Relaxed structures: Sn3S4Se2

Sheets with different numbers of layers were taken from layered Sn3S4Se2, stacked as in the bulk. Each sheet stands free in vacuum, and its atoms and in-plane lattice relaxed.

A sheet of Sn3S4Se2 (C2/m), 1 layer, relaxed in PBE+D3(BJ) (GPAW):
9
Lattice="9.8046 -0.0001 0 -0.7041 3.6486 0 0 0 16.2689" pbc="T T F"
Se 1.039 0.201 6.488
S 7.33 1.415 6.698
S 3.887 2.642 6.652
Sn 3.17 0.612 8.108
Sn -0.352 1.824 8.134
Sn 5.93 3.037 8.161
S 5.214 1.006 9.616
S 1.771 2.234 9.571
Se 8.061 3.448 9.781

A sheet of Sn3S4Se2 (C2/m), 2 layers, relaxed in PBE+D3(BJ) (GPAW):
18
Lattice="9.8155 0 0 -0.7049 3.6525 0 0 0 22.1882" pbc="T T F"
Se 1.043 0.201 6.475
S 7.314 1.411 6.697
S 3.878 2.643 6.667
Sn 3.16 0.61 8.124
Sn 9.456 1.825 8.106
Sn 5.921 3.037 8.167
S 5.203 1.004 9.626
S 1.751 2.232 9.573
Se 8.073 3.452 9.755
Se 7.283 1.406 12.434
S 1.042 0.201 12.562
S 3.79 2.626 12.615
Sn 9.435 1.821 14.021
Sn 3.085 0.595 14.064
Sn 5.901 3.033 14.082
S 1.663 2.215 15.521
S 8.043 3.446 15.491
Se 5.203 1.004 15.714
